Orthorhombic Sr3CaS2O2 from first principles

This crystal was modelled from Sr3CaO4 (Cmmm) by replacing 50% of the O by S in an ordered pattern.

How was it computed?
Our DFT code relaxed the cell in r2SCAN, with our DFT code's soft PAW datasets, plane waves to 500 eV, Gaussian smearing of 0.02 eV. That geometry also served for the hybrid HSE06 (our DFT code). A copy was also relaxed with PBEsol (our DFT code).

Computing times, on virtual CPUs of a shared AMD EPYC server
Method | k-points | One run
r2SCAN (our DFT code) | 4×4×7 | 39 s on 1 CPU
PBEsol (our DFT code) | 4×4×7 | 22 s on 1 CPU
r2SCAN+D3(BJ)-ATM (our DFT code) | 4×4×7 | 20 s on 1 CPU
MS-PBEl (VASP) | 4×4×7 | not given
HSE06 (our DFT code) | 3×3×4 | 49 s on 1 CPU
DSH (our DFT code) | 3×3×4 | 62 s on 1 CPU
One run is the wall time to compute the 8-atom cell from scratch, at fixed geometry with those k-points, plus any analysis of its bands, orbitals and charges, which differs between methods. One run of DSH (our DFT code) leaves out the run for its permittivity. Semilocal runs correct the energies, forces and stresses of HSE06 (our DFT code) for a coarse k-mesh, and a single run's time leaves them out.

A machine-learned potential finds that this structure, once disturbed, distorts and gains at least 102 meV per atom. The formation energy's elemental references include the S8 molecule. The HSE06 k-mesh is coarse, which can put its gap about 0.05 eV off.

What does the calculation predict?
Property | r2SCAN | HSE06 | PBEsol
Band gap (eV) | 2.64 | 3.45 | 2.10
Formation energy (eV/atom) | −2.458 | n/a | −2.257
Volume per atom (Å³) | 22.15 | n/a | 21.51
Bulk modulus (GPa) | n/a | n/a | 65
Harmonic-mean electron mass (m_e) | 0.432 | 0.422 | 0.410
Harmonic-mean hole mass (m_e) | 0.91 | 0.82 | 0.78

In r2SCAN the gap is direct; the valence edge is mainly O p; the conduction edge is mainly Sr d. The hybrid DSH in our DFT code disagrees on the band gap, giving 4.59 eV.

What is known of its stability?
At 0 K, r2SCAN finds it unstable, with imaginary vibration at the zone centre (down to 161i cm⁻¹).

Where are the atoms?
The crystal is orthorhombic (Cmmm). Its primitive cell in extended XYZ format, in Å:
8
Lattice="4.0066 -5.5136 0 4.0066 5.5136 0 0 0 4.011" pbc="T T T"
O 2.002 0 2.006
O 6.011 0 2.006
S 4.007 -2.675 0
S 4.007 2.675 0
Ca 4.007 0 0
Sr 0 0 0
Sr 2.003 2.757 2.006
Sr 2.003 -2.757 2.006